Relaxed structures: TaWMo2N4

One point defect at a time was put into TaWMo2N4: Ta vacancy; C interstitial. The perfect cell has 32 atoms. Its lattice was held, and the atoms relaxed.

A neutral Ta vacancy in TaWMo2N4 (P3m1), 32-atom cell, relaxed in PBEsol (Quantum ESPRESSO):
{"group": "P3m1", "cell": {"a": 5.691, "c": 11.453}, "sites": [["Mo", "1a", 0, 0, 0.2453], ["Mo", "1a", 0, 0, 0.497], ["Mo", "3d", 0.0006, 0.5003, 0.4975], ["Mo", "3d", 0.0043, 0.5021, 0.251], ["N", "1b", "1/3", "2/3", 0.6306], ["N", "1b", "1/3", "2/3", 0.8672], ["N", "1c", "2/3", "1/3", 0.1312], ["N", "1c", "2/3", "1/3", 0.3723], ["N", "3d", 0.1663, 0.3326, 0.3715], ["N", "3d", 0.1685, 0.3371, 0.1324], ["N", "3d", 0.3326, 0.1663, 0.6311], ["N", "3d", 0.3376, 0.1688, 0.867], ["Ta", "3d", 0.0011, 0.5006, 0.0014], ["W", "1a", 0, 0, 0.7537], ["W", "3d", 0.5016, 0.0031, 0.7486]]}

A neutral C interstitial in TaWMo2N4 (P3m1), 32-atom cell, relaxed in PBEsol (Quantum ESPRESSO):
{"group": "P3m1", "cell": {"a": 5.691, "c": 11.453}, "sites": [["C", "1a", 0, 0, 0.1788], ["Mo", "1b", "1/3", "2/3", 0.2578], ["Mo", "1b", "1/3", "2/3", 0.504], ["Mo", "3d", 0.3324, 0.1662, 0.505], ["Mo", "3d", 0.3448, 0.1724, 0.2671], ["N", "1a", 0, 0, 0.0657], ["N", "1a", 0, 0, 0.385], ["N", "1c", "2/3", "1/3", 0.6318], ["N", "1c", "2/3", "1/3", 0.8611], ["N", "3d", 0.0066, 0.5033, 0.3827], ["N", "3d", 0.1672, 0.3344, 0.8679], ["N", "3d", 0.1672, 0.3345, 0.6328], ["N", "3d", 0.5011, 0.0021, 0.1389], ["Ta", "1b", "1/3", "2/3", 0.0062], ["Ta", "3d", 0.3598, 0.1799, 0.9952], ["W", "1b", "1/3", "2/3", 0.75], ["W", "3d", 0.3312, 0.1656, 0.7479]]}
